Na2LiInBr4Cl2 (P1)

This crystal was built from Na2LiInBr6 (R3) by replacing 33.3% of the Br by Cl in an ordered pattern.

Method
The geometry is from r2SCAN (our DFT code, 500 eV cutoff). Single-point runs followed with the hybrid HSE06 (our DFT code). Values from PBEsol (our DFT code) follow a separate relaxation.

Computing times, on virtual CPUs of a shared AMD EPYC server
Method | k-points | One run
r2SCAN (our DFT code) | 4×4×4 | 1.9 min on 1 CPU
PBEsol (our DFT code) | 4×4×4 | 68 s on 1 CPU
TASK (GPAW) | 4×4×4 | not given
HSE06 (our DFT code) | 3×3×3 | 60 s on 1 CPU
One run is the wall time to compute the 10-atom cell from scratch, at fixed geometry with those k-points, plus any analysis of its bands, orbitals and charges, which differs between methods.

The formation energy's elemental references include the Br2 molecule.

Structure
The crystal is triclinic (P1). Its primitive cell in POSCAR format:
Na2LiInBr4Cl2
1.0
3.4819 2.1242 6.9476
-3.3723 2.1067 6.8998
0.0399 -3.8325 6.8126
Li Na Br Cl In
1 2 4 2 1
Direct
0.8449 0.8189 0.8118
0.0188 0.9612 0.0165
0.4888 0.5099 0.503
0.9195 0.2422 0.5782
0.563 0.9379 0.2417
0.7939 0.4116 0.0725
0.4215 0.0758 0.7849
0.2048 0.5748 0.9278
0.0911 0.8057 0.4083
0.1712 0.1795 0.1728

Properties
Property | r2SCAN | HSE06 | PBEsol
Band gap (eV) | 3.58 | 4.24 | 3.02
Formation energy (eV/atom) | −1.659 | n/a | −1.464
Volume per atom (Å³) | 28.06 | n/a | 27.86
Mean static permittivity | 6.7 | n/a | 6.8
Bulk modulus (GPa) | n/a | n/a | 13
Harmonic-mean electron mass (m_e) | 0.775 | n/a | 0.641

In r2SCAN the gap is indirect; the valence edge is mainly Br p; the conduction edge is mainly In s and Br p. TASK in the program GPAW disagrees on the harmonic-mean electron mass, giving 1.845 m_e.

Stability
At 0 K, r2SCAN finds no imaginary vibration at the zone centre.